Relaxed structures: In3GaAs2Sb2

In In3GaAs2Sb2, a fraction x of the As atoms was replaced by P. Every composition used one cell of 8 atoms with 2 of these sites, and the atoms and the lattice relaxed.

In3GaAs2Sb2 (Cm), relaxed in LDA (VASP):
{"group": "Cm", "cell": {"a": 14.4, "b": 4.347, "c": 7.538, "beta": 100.03}, "sites": [["As", "2a", 0.2468, 0.5, 0.2487], ["As", "2a", 0.2588, 0, 0.753], ["Ga", "2a", 0.4307, 0, 0.8107], ["In", "2a", 0.1923, 0, 0.0597], ["In", "2a", 0.1965, 0.5, 0.5694], ["In", "2a", 0.4306, 0.5, 0.3094], ["Sb", "2a", 0.4948, 0.5, 0.9851], ["Sb", "2a", 0.4995, 0, 0.5141]]}

In3GaAs2Sb2 (Cm), relaxed in SG4 (VASP):
{"group": "Cm", "cell": {"a": 14.51, "b": 4.381, "c": 7.598, "beta": 100.02}, "sites": [["As", "2a", 0.2466, 0.5, 0.2488], ["As", "2a", 0.2587, 0, 0.7532], ["Ga", "2a", 0.4305, 0, 0.8105], ["In", "2a", 0.1924, 0, 0.0599], ["In", "2a", 0.1968, 0.5, 0.5697], ["In", "2a", 0.4304, 0.5, 0.3092], ["Sb", "2a", 0.4948, 0.5, 0.9846], ["Sb", "2a", 0.4997, 0, 0.5142]]}

In3GaAs2Sb2 (Cm), relaxed in r2SCAN+SOC (our DFT code):
{"group": "Cm", "cell": {"a": 14.586, "b": 4.402, "c": 7.637, "beta": 99.99}, "sites": [["As", "2a", 0.2468, 0.5, 0.2489], ["As", "2a", 0.259, 0, 0.7532], ["Ga", "2a", 0.4305, 0, 0.8103], ["In", "2a", 0.1923, 0, 0.06], ["In", "2a", 0.1967, 0.5, 0.5696], ["In", "2a", 0.4304, 0.5, 0.3094], ["Sb", "2a", 0.4947, 0.5, 0.9848], ["Sb", "2a", 0.4995, 0, 0.5138]]}

In3GaAs2Sb2 (Cm), relaxed in HSE06 (our DFT code):
{"group": "Cm", "cell": {"a": 14.55, "b": 4.399, "c": 7.631, "beta": 99.98}, "sites": [["As", "2a", 0.2471, 0.5, 0.2491], ["As", "2a", 0.2586, 0, 0.7533], ["Ga", "2a", 0.4313, 0, 0.8103], ["In", "2a", 0.1919, 0, 0.0603], ["In", "2a", 0.1961, 0.5, 0.5694], ["In", "2a", 0.4312, 0.5, 0.3098], ["Sb", "2a", 0.4946, 0.5, 0.9852], ["Sb", "2a", 0.4992, 0, 0.5127]]}

In3GaAs2Sb2 (Cm), relaxed in HISS+SOC (our DFT code):
{"group": "Cm", "cell": {"a": 14.459, "b": 4.368, "c": 7.572, "beta": 99.99}, "sites": [["As", "2a", 0.2471, 0.5, 0.2487], ["As", "2a", 0.2587, 0, 0.7529], ["Ga", "2a", 0.4311, 0, 0.8107], ["In", "2a", 0.192, 0, 0.0601], ["In", "2a", 0.1961, 0.5, 0.5692], ["In", "2a", 0.4311, 0.5, 0.3101], ["Sb", "2a", 0.4947, 0.5, 0.9853], ["Sb", "2a", 0.4993, 0, 0.513]]}

In3GaAsPSb2 (Cm), relaxed in PBEsol (our DFT code):
{"group": "Cm", "cell": {"a": 14.38, "b": 4.346, "c": 7.546, "beta": 100.0}, "sites": [["As", "2a", 0.2468, 0.5, 0.2494], ["Ga", "2a", 0.4253, 0, 0.8094], ["In", "2a", 0.1938, 0, 0.0536], ["In", "2a", 0.199, 0.5, 0.5769], ["In", "2a", 0.4321, 0.5, 0.309], ["P", "2a", 0.2585, 0, 0.7524], ["Sb", "2a", 0.0003, 0.5, 0.5175], ["Sb", "2a", 0.4942, 0.5, 0.9817]]}

In3GaAsPSb2 (Cm), relaxed in LDA (VASP):
{"group": "Cm", "cell": {"a": 14.258, "b": 4.31, "c": 7.481, "beta": 99.99}, "sites": [["As", "2a", 0.2468, 0.5, 0.2494], ["Ga", "2a", 0.4255, 0, 0.8095], ["In", "2a", 0.1937, 0, 0.0537], ["In", "2a", 0.1989, 0.5, 0.577], ["In", "2a", 0.4321, 0.5, 0.309], ["P", "2a", 0.2585, 0, 0.7525], ["Sb", "2a", 0.0004, 0.5, 0.5173], ["Sb", "2a", 0.4942, 0.5, 0.9817]]}

In3GaAsPSb2 (Cm), relaxed in SG4 (VASP):
{"group": "Cm", "cell": {"a": 14.36, "b": 4.34, "c": 7.536, "beta": 100.0}, "sites": [["As", "2a", 0.2466, 0.5, 0.2494], ["Ga", "2a", 0.425, 0, 0.8095], ["In", "2a", 0.194, 0, 0.0533], ["In", "2a", 0.1993, 0.5, 0.5774], ["In", "2a", 0.4321, 0.5, 0.3088], ["P", "2a", 0.2584, 0, 0.7524], ["Sb", "2a", 0.0005, 0.5, 0.518], ["Sb", "2a", 0.4942, 0.5, 0.9813]]}

In3GaAsPSb2 (Cm), relaxed in r2SCAN+SOC (our DFT code):
{"group": "Cm", "cell": {"a": 14.443, "b": 4.365, "c": 7.58, "beta": 99.97}, "sites": [["As", "2a", 0.2468, 0.5, 0.2493], ["Ga", "2a", 0.4255, 0, 0.8093], ["In", "2a", 0.1937, 0, 0.0539], ["In", "2a", 0.199, 0.5, 0.5767], ["In", "2a", 0.4319, 0.5, 0.3092], ["P", "2a", 0.2589, 0, 0.7527], ["Sb", "2a", 0.0002, 0.5, 0.5171], ["Sb", "2a", 0.494, 0.5, 0.9818]]}

In3GaAsPSb2 (Cm), relaxed in HSE06 (our DFT code):
{"group": "Cm", "cell": {"a": 14.415, "b": 4.365, "c": 7.566, "beta": 99.98}, "sites": [["As", "2a", 0.2472, 0.5, 0.2491], ["Ga", "2a", 0.4261, 0, 0.8098], ["In", "2a", 0.1933, 0, 0.054], ["In", "2a", 0.1984, 0.5, 0.5764], ["In", "2a", 0.4327, 0.5, 0.31], ["P", "2a", 0.2585, 0, 0.7524], ["Sb", "2a", 0.4939, 0.5, 0.9821], ["Sb", "2a", 0.5, 0, 0.5162]]}

In3GaAsPSb2 (Cm), relaxed in HISS+SOC (our DFT code):
{"group": "Cm", "cell": {"a": 14.331, "b": 4.333, "c": 7.515, "beta": 99.96}, "sites": [["As", "2a", 0.2472, 0.5, 0.2492], ["Ga", "2a", 0.4259, 0, 0.8097], ["In", "2a", 0.1934, 0, 0.0541], ["In", "2a", 0.1985, 0.5, 0.5764], ["In", "2a", 0.4324, 0.5, 0.3099], ["P", "2a", 0.2585, 0, 0.7525], ["Sb", "2a", 0.0001, 0.5, 0.5162], ["Sb", "2a", 0.494, 0.5, 0.9822]]}

In3GaP2Sb2 (Cm), relaxed in r2SCAN (our DFT code):
{"group": "Cm", "cell": {"a": 14.355, "b": 4.326, "c": 7.515, "beta": 99.96}, "sites": [["Ga", "2a", 0.4266, 0, 0.809], ["In", "2a", 0.1955, 0, 0.0614], ["In", "2a", 0.2002, 0.5, 0.5704], ["In", "2a", 0.427, 0.5, 0.3079], ["P", "2a", 0.2466, 0.5, 0.2489], ["P", "2a", 0.2592, 0, 0.7534], ["Sb", "2a", 0.0001, 0.5, 0.5146], ["Sb", "2a", 0.4949, 0.5, 0.9844]]}

In3GaP2Sb2 (Cm), relaxed in PBEsol (our DFT code):
{"group": "Cm", "cell": {"a": 14.289, "b": 4.306, "c": 7.473, "beta": 99.98}, "sites": [["Ga", "2a", 0.4265, 0, 0.8092], ["In", "2a", 0.1956, 0, 0.0614], ["In", "2a", 0.2002, 0.5, 0.5704], ["In", "2a", 0.4269, 0.5, 0.3079], ["P", "2a", 0.2465, 0.5, 0.2487], ["P", "2a", 0.2588, 0, 0.7532], ["Sb", "2a", 0.0003, 0.5, 0.5147], ["Sb", "2a", 0.4951, 0.5, 0.9845]]}

In3GaP2Sb2 (Cm), relaxed in LDA (VASP):
{"group": "Cm", "cell": {"a": 14.171, "b": 4.271, "c": 7.411, "beta": 99.99}, "sites": [["Ga", "2a", 0.4266, 0, 0.8095], ["In", "2a", 0.1955, 0, 0.0611], ["In", "2a", 0.2001, 0.5, 0.5703], ["In", "2a", 0.4269, 0.5, 0.308], ["P", "2a", 0.2464, 0.5, 0.2486], ["P", "2a", 0.2588, 0, 0.7531], ["Sb", "2a", 0.0003, 0.5, 0.5148], ["Sb", "2a", 0.4952, 0.5, 0.9847]]}

In3GaP2Sb2 (Cm), relaxed in r2SCAN+SOC (our DFT code):
{"group": "Cm", "cell": {"a": 14.353, "b": 4.327, "c": 7.509, "beta": 99.97}, "sites": [["Ga", "2a", 0.4266, 0, 0.8091], ["In", "2a", 0.1955, 0, 0.0614], ["In", "2a", 0.2001, 0.5, 0.5704], ["In", "2a", 0.427, 0.5, 0.3081], ["P", "2a", 0.2466, 0.5, 0.2488], ["P", "2a", 0.2591, 0, 0.7533], ["Sb", "2a", 0.0001, 0.5, 0.5145], ["Sb", "2a", 0.4949, 0.5, 0.9845]]}

In3GaP2Sb2 (Cm), relaxed in HSE06 (our DFT code):
{"group": "Cm", "cell": {"a": 14.334, "b": 4.327, "c": 7.496, "beta": 99.98}, "sites": [["Ga", "2a", 0.4271, 0, 0.8096], ["In", "2a", 0.1953, 0, 0.0615], ["In", "2a", 0.1997, 0.5, 0.5701], ["In", "2a", 0.4275, 0.5, 0.3088], ["P", "2a", 0.2469, 0.5, 0.2487], ["P", "2a", 0.2587, 0, 0.753], ["Sb", "2a", 0.4949, 0.5, 0.9848], ["Sb", "2a", 0.5, 0, 0.5136]]}

In3GaP2Sb2 (Cm), relaxed in HISS+SOC (our DFT code):
{"group": "Cm", "cell": {"a": 14.248, "b": 4.293, "c": 7.451, "beta": 99.95}, "sites": [["Ga", "2a", 0.4269, 0, 0.8093], ["In", "2a", 0.1953, 0, 0.0615], ["In", "2a", 0.1997, 0.5, 0.5701], ["In", "2a", 0.4273, 0.5, 0.3084], ["P", "2a", 0.2469, 0.5, 0.2488], ["P", "2a", 0.2587, 0, 0.7531], ["Sb", "2a", 0, 0.5, 0.5137], ["Sb", "2a", 0.4951, 0.5, 0.985]]}
